Crystal record: Cd2SnMgO4 (P4mm)

Cd2SnMgO4 was modelled from Cd2SnZnO4 (P4mm; itself made from SnO by substitution) by replacing Zn by Mg.

How was it computed?
We optimised the atoms and lattice with plane-wave PBE in VASP, keeping the symmetry. We then ran the hybrid HSE06 (our DFT code) on the result. For comparison we relaxed it with the machine-learned potential MACE-MPA-0.

Computing times, on virtual CPUs of a shared Intel Xeon (Granite Rapids) server
Method | k-points | One run
PBE (VASP) | 9×9×5 | not given
r2SCAN+D3(BJ) (our DFT code) | 9×9×5 | 57 s on 1 CPU
HSE06 (our DFT code) | 5×5×3 | 2.6 min on 1 CPU
MACE-MPA-0 | n/a | under 1 s on 1 CPU
One run is the wall time to compute the 8-atom cell from scratch, at fixed geometry with those k-points, plus any analysis of its bands, orbitals and charges, which differs between methods.

A machine-learned potential finds that this structure, once disturbed, distorts and gains at least 135 meV per atom. The HSE06 k-mesh misses a band edge, which was reached by a step of 0.47 eV along the PBE bands.

Where are the atoms?
data_Cd2SnMgO4
_symmetry_space_group_name_H-M 'P4mm'
_symmetry_Int_Tables_number 99
_cell_length_a 4.013
_cell_length_b 4.013
_cell_length_c 7.611
_cell_angle_alpha 90
_cell_angle_beta 90
_cell_angle_gamma 90
loop_
_atom_site_label
_atom_site_fract_x
_atom_site_fract_y
_atom_site_fract_z
O1 0 0.5 0.9801
O2 0 0.5 0.5593
Mg1 0 0 0.5689
Cd1 0.5 0.5 0.417
Cd2 0.5 0.5 0.831
Sn1 0 0 0.1044

What is known of its stability?
At 0 K, PBE in our DFT code finds it unstable, with imaginary vibration at the zone centre (down to 175i cm⁻¹).

What does the calculation predict?
Method | Band gap (eV) | Formation energy (eV/atom) | Volume per atom (Å³) | Highest TO phonon at Γ (cm⁻¹)
PBE | 0.16 | −1.261 | 15.32 | n/a
HSE06 | 0.98 | n/a | n/a | n/a
MACE-MPA-0 | n/a | −1.407 | 14.66 | 583

In our DFT code, PBE gives a band gap of 0.25 eV. Local-orbital PBE+D3 in the program CP2K has no result, as it failed a test of convergence.